Relaxed structures: NbNBr

In a sheet of NbNBr, every Nb atom was replaced by V, Ta or W. Each began in the structure of NbNBr, and the atoms and the in-plane lattice relaxed within its symmetry.

A sheet of NbNBr, relaxed in PBE (VASP):
3
Lattice="3.3173 0 0 -1.6587 2.8729 0 0 0 15.6958" pbc="T T F"
Br 0 0 6.48
Nb 0 1.915 8.52
N 1.659 0.958 9.214

A sheet of VNBr, spin-polarized, relaxed in PBE (VASP):
3
Lattice="3.2034 0 0 -1.6017 2.7742 0 0 0 15.6326" pbc="T T F"
Br 0 0 6.566
V 0 1.849 8.494
N 1.602 0.925 9.024

A sheet of TaNBr, unstable to distortion according to a learned potential, relaxed in PBE (VASP):
3
Lattice="3.3018 0 0 -1.6509 2.8594 0 0 0 15.7533" pbc="T T F"
Br 0 0 6.486
Ta 0 1.906 8.55
N 1.651 0.953 9.258

A sheet of WNBr, unstable to distortion according to a learned potential, relaxed in PBE (VASP):
3
Lattice="3.2033 0 0 -1.6016 2.7741 0 0 0 15.7291" pbc="T T F"
Br 0 0 6.458
W 0 1.849 8.513
N 1.602 0.925 9.281

A sheet of VNBr, held on the lattice of NbNBr, spin-polarized, relaxed in PBE (VASP):
3
Lattice="3.3173 0 0 -1.6586 2.8728 0 0 0 15.6958" pbc="T T F"
Br 0 0 6.653
V 0 1.915 8.551
N 1.659 0.958 9.01
